Relaxed structures: CaS3

Hydrostatic pressure was applied to CaS3. The atoms and the lattice relaxed at each pressure.

CaS3 (Pmm2), at 0.5 GPa, relaxed in PBEsol (GPAW) (doubtful: the k-mesh, or the interpolation on it, may be too coarse):
{"group": "Pmm2", "cell": {"a": 4.172, "b": 5.125, "c": 3.863}, "sites": [["Ca", "1b", 0, 0.5, 0.0903], ["S", "1a", 0, 0, 0.3785], ["S", "1c", 0.5, 0, 0.5964], ["S", "1d", 0.5, 0.5, 0.6014]]}

CaS3 (Pmm2), at 1 GPa, relaxed in PBEsol (GPAW) (doubtful: the k-mesh, or the interpolation on it, may be too coarse):
{"group": "Pmm2", "cell": {"a": 4.169, "b": 5.107, "c": 3.841}, "sites": [["Ca", "1b", 0, 0.5, 0.0878], ["S", "1a", 0, 0, 0.3805], ["S", "1c", 0.5, 0, 0.5989], ["S", "1d", 0.5, 0.5, 0.5995]]}

CaS3 (Pmm2), at 2 GPa, relaxed in PBEsol (GPAW) (doubtful: the k-mesh, or the interpolation on it, may be too coarse):
{"group": "Pmm2", "cell": {"a": 4.163, "b": 5.072, "c": 3.799}, "sites": [["Ca", "1b", 0, 0.5, 0.0826], ["S", "1a", 0, 0, 0.3846], ["S", "1c", 0.5, 0, 0.604], ["S", "1d", 0.5, 0.5, 0.5954]]}
